Relaxed structures: Ga3Al2As3Sb2

In Ga3Al2As3Sb2, one As atom in 9 (next to 1 Al and 3 Ga) was replaced by Si, Se or Te. All runs used one cell of 30 atoms, in which the atoms and the lattice relaxed.

Ga3Al2As3Sb2 (Cm), relaxed in r2SCAN:
{"group": "Cm", "cell": {"a": 13.726, "b": 4.146, "c": 10.155, "beta": 119.51}, "sites": [["Al", "2a", 0.3152, 0.5, 0.2196], ["Al", "2a", 0.3963, 0, 0.6001], ["As", "2a", 0.199, 0, 0.55], ["As", "2a", 0.4058, 0, 0.3628], ["As", "2a", 0.4932, 0.5, 0.7374], ["Ga", "2a", 0.0007, 0, 0.984], ["Ga", "2a", 0.1006, 0.5, 0.4112], ["Ga", "2a", 0.1883, 0, 0.7854], ["Sb", "2a", 0.1033, 0.5, 0.1524], ["Sb", "2a", 0.2976, 0.5, 0.947]]}

Si substituting for As (next to 1 Al and 3 Ga) in Ga3Al2As3Sb2 (Cm), 1 in 9, relaxed in r2SCAN:
30
Lattice="-6.8824 -6.194 -0.0066 -6.8824 6.194 -0.0066 4.9968 0 -8.825" pbc="T T T"
Sb -1.24 -4.135 -7.465
Sb -1.24 0.005 -7.465
Sb -1.213 4.129 -7.483
Al -5.524 -2.065 -6.879
Al 1.341 -0.005 -6.885
Al -5.541 2.069 -6.892
As -4.987 -4.139 -5.634
As -4.987 0.01 -5.634
As -4.975 4.129 -5.63
Ga -2.552 4.129 -5.2
Ga -2.557 -4.068 -5.145
Ga -2.557 -0.061 -5.145
Si -1.872 -2.065 -3.979
As -8.777 0.006 -3.996
As -1.894 2.058 -3.99
Al -6.32 -4.129 -3.54
Al -6.32 -0.001 -3.54
Al -6.339 4.129 -3.544
As -5.665 -2.065 -2.313
As 1.24 0.003 -2.32
As -5.642 2.061 -2.327
Ga -3.213 -2.065 -1.993
Ga -10.094 0.012 -1.916
Ga -3.212 2.053 -1.909
Sb -9.404 -2.065 -0.47
Sb -2.521 -0.026 -0.471
Sb -9.404 2.091 -0.478
Ga 0.08 0 -0.157
Ga -6.803 2.064 -0.163
Ga -6.805 -2.065 -0.14

Si substituting for As (next to 1 Al and 3 Ga) in Ga3Al2As3Sb2 (Cm), 1 in 9, relaxed in PBEsol:
30
Lattice="-6.8677 -6.1798 -0.0083 -6.8677 6.1798 -0.0083 4.984 0 -8.8002" pbc="T T T"
Sb -1.212 4.12 -7.464
Sb -1.244 -4.127 -7.442
Sb -1.244 0.007 -7.442
Al -5.513 -2.06 -6.861
Al 1.334 -0.005 -6.868
Al -5.534 2.065 -6.877
As -4.975 -4.131 -5.619
As -4.975 0.011 -5.619
As -4.964 4.12 -5.614
Ga -2.546 4.12 -5.188
Ga -2.553 -4.059 -5.131
Ga -2.553 -0.061 -5.131
Si -1.868 -2.06 -3.973
As -8.761 0.007 -3.991
As -1.893 2.052 -3.983
Al -6.311 -4.119 -3.531
Al -6.311 -0.001 -3.531
Al -6.329 4.12 -3.535
As -5.652 -2.06 -2.306
As 1.241 0.002 -2.314
As -5.627 2.058 -2.323
Ga -3.207 -2.06 -1.992
Ga -10.071 0.014 -1.912
Ga -3.203 2.046 -1.903
Sb -9.383 -2.06 -0.472
Sb -2.515 -0.03 -0.472
Sb -9.383 2.09 -0.48
Ga 0.081 0 -0.157
Ga -6.787 2.059 -0.166
Ga -6.791 -2.06 -0.139

Se substituting for As (next to 1 Al and 3 Ga) in Ga3Al2As3Sb2 (Cm), 1 in 9, relaxed in r2SCAN:
30
Lattice="-6.8517 -6.3093 0.0134 -6.8517 6.3093 0.0134 5.0004 0 -8.816" pbc="T T T"
Sb -1.189 -4.207 -7.473
Sb -1.189 0.001 -7.473
Sb -1.201 4.206 -7.461
Al -5.475 -2.103 -6.85
Al 1.382 0.004 -6.864
Al -5.469 2.099 -6.85
As -4.965 -4.202 -5.61
As -4.965 -0.005 -5.61
As -4.968 4.206 -5.624
Ga -2.534 -4.327 -5.199
Ga -2.534 0.121 -5.199
Ga -2.528 4.206 -5.169
Se -1.876 -2.103 -3.971
As -1.871 2.137 -3.953
As -8.723 -0.034 -3.939
Al -6.27 -4.209 -3.509
Al -6.27 0.003 -3.509
Al -6.233 4.206 -3.509
As -5.64 -2.103 -2.322
As 1.206 -0.003 -2.332
As -5.646 2.106 -2.319
Ga -10.059 -0.016 -1.87
Ga -3.208 2.119 -1.883
Ga -3.243 -2.103 -1.782
Sb -2.504 0.025 -0.469
Sb -9.356 2.079 -0.456
Sb -9.364 -2.103 -0.449
Ga -6.758 -2.103 -0.12
Ga -13.599 -0.007 -0.106
Ga -6.747 2.11 -0.12

Se substituting for As (next to 1 Al and 3 Ga) in Ga3Al2As3Sb2 (Cm), 1 in 9, relaxed in PBEsol:
30
Lattice="-6.8326 -6.3011 0.0138 -6.8326 6.3011 0.0138 4.987 0 -8.79" pbc="T T T"
Sb -1.183 -4.2 -7.448
Sb -1.183 -0.001 -7.448
Sb -1.2 4.201 -7.438
Al -5.459 -2.1 -6.83
Al 1.386 0.005 -6.843
Al -5.447 2.095 -6.829
As -4.95 -4.194 -5.593
As -4.95 -0.006 -5.593
As -4.955 4.201 -5.607
Ga -2.526 -4.316 -5.181
Ga -2.526 0.116 -5.181
Ga -2.523 4.201 -5.154
Se -1.881 -2.1 -3.966
As -8.701 -0.035 -3.929
As -1.869 2.135 -3.943
Al -6.254 -4.204 -3.496
Al -6.254 0.004 -3.496
Al -6.224 4.201 -3.497
As -5.623 -2.1 -2.317
As 1.201 -0.003 -2.323
As -5.632 2.103 -2.309
Ga -10.033 -0.019 -1.864
Ga -3.2 2.119 -1.878
Ga -3.228 -2.1 -1.781
Sb -2.496 0.027 -0.471
Sb -9.329 2.073 -0.458
Sb -9.334 -2.1 -0.448
Ga -6.732 -2.1 -0.12
Ga -13.561 -0.005 -0.101
Ga -6.728 2.105 -0.115

Te substituting for As (next to 1 Al and 3 Ga) in Ga3Al2As3Sb2 (Cm), 1 in 9, relaxed in r2SCAN:
30
Lattice="-6.9003 -6.3433 0.0254 -6.9003 6.3433 0.0254 5.0511 0 -8.8406" pbc="T T T"
Sb -1.191 -4.239 -7.513
Sb -1.191 0.01 -7.513
Sb -1.174 4.229 -7.473
Al 1.383 0.003 -6.872
Al -5.498 -2.114 -6.846
Al -5.517 2.111 -6.847
As -5.016 -4.237 -5.617
As -5.016 0.008 -5.617
As -4.954 4.229 -5.649
Ga -2.581 -4.446 -5.27
Ga -2.581 0.218 -5.27
Ga -2.512 4.229 -5.182
Te -1.892 -2.114 -3.995
As -8.772 -0.052 -3.924
As -1.872 2.167 -3.949
Al -6.307 -4.231 -3.504
Al -6.307 0.002 -3.504
Al -6.124 4.229 -3.494
As -5.718 -2.114 -2.297
As 1.252 0.012 -2.332
As -5.648 2.103 -2.306
Ga -3.21 2.113 -1.868
Ga -10.11 0.001 -1.842
Ga -3.34 -2.114 -1.685
Sb -9.454 -2.114 -0.43
Sb -2.515 0.025 -0.434
Sb -9.415 2.09 -0.409
Ga -6.852 -2.114 -0.103
Ga -13.688 -0.023 -0.094
Ga -6.787 2.137 -0.119

Te substituting for As (next to 1 Al and 3 Ga) in Ga3Al2As3Sb2 (Cm), 1 in 9, relaxed in PBEsol:
30
Lattice="-6.881 -6.3312 0.0282 -6.881 6.3312 0.0282 5.0408 0 -8.8117" pbc="T T T"
Sb -1.182 -4.228 -7.486
Sb -1.182 0.007 -7.486
Sb -1.167 4.221 -7.443
Al -5.475 -2.11 -6.817
Al 1.387 0.004 -6.848
Al -5.494 2.106 -6.819
As -4.999 -4.227 -5.593
As -4.999 0.006 -5.593
As -4.937 4.221 -5.629
Ga -2.57 -4.437 -5.253
Ga -2.57 0.217 -5.253
Ga -2.505 4.221 -5.165
Te -1.892 -2.11 -3.986
As -8.75 -0.054 -3.906
As -1.869 2.165 -3.934
Al -6.292 -4.222 -3.486
Al -6.292 0.001 -3.486
Al -6.112 4.221 -3.479
As -5.701 -2.11 -2.287
As 1.248 0.013 -2.323
As -5.633 2.097 -2.295
Ga -3.203 2.109 -1.86
Ga -10.084 0.001 -1.832
Ga -3.326 -2.11 -1.679
Sb -9.429 -2.11 -0.426
Sb -2.504 0.027 -0.432
Sb -9.385 2.084 -0.404
Ga -6.832 -2.11 -0.101
Ga -13.646 -0.022 -0.085
Ga -6.765 2.133 -0.113
